Computed properties of SrMnBi2 (P4/nmm)

This crystal was derived from CaMnBi2 (P4/nmm) by replacing Ca by Sr.

Method
The geometry is from PBEsol (VASP, 500 eV cutoff) under symmetry constraints. Values from the machine-learned potential MACE-MPA-0 follow a separate relaxation.

Computing times, on virtual CPUs of a shared server
Method | k-points | One run
PBEsol (VASP) | 9×9×4 | 1.9 min on 12 CPUs
MACE-MPA-0 | n/a | under 1 s on 1 CPU
One run is the wall time to compute the 8-atom cell from scratch, at fixed geometry with those k-points, plus any analysis of its bands, orbitals and charges, which differs between methods.

The formation energy's elemental references include antiferromagnetic fcc Mn. Bulk SrMnBi2 was computed with one antiparallel order, which can lower its symmetry. At its relaxed geometry under PBEsol, the parallel order ends about 300 meV per magnetic atom higher, and no other order was tried.

Properties
Formation energy (eV/atom): PBEsol gives −0.325, MACE-MPA-0 gives −0.299
Volume per atom (Å³): PBEsol gives 28.38, MACE-MPA-0 gives 30.41

It has no band gap in PBEsol.

Experiment
A sample of this composition has been made, with a cell that fits I4/mmm (Masuda et al., 2016).

Stability
At 0 K, MACE-MPA-0 finds a vibration that is very soft or unstable.

Structure
{"space_group": "P4/nmm (No. 129, origin choice 1)", "abc_angstrom": [4.5, 4.5, 11.209], "angles": [90, 90, 90], "sites": [["Sr", "2c", 0.5, 0, 0.261], ["Mn", "2a", 0, 0, 0], ["Bi", "2b", 0, 0, 0.5], ["Bi", "2c", 0, 0.5, 0.146]]}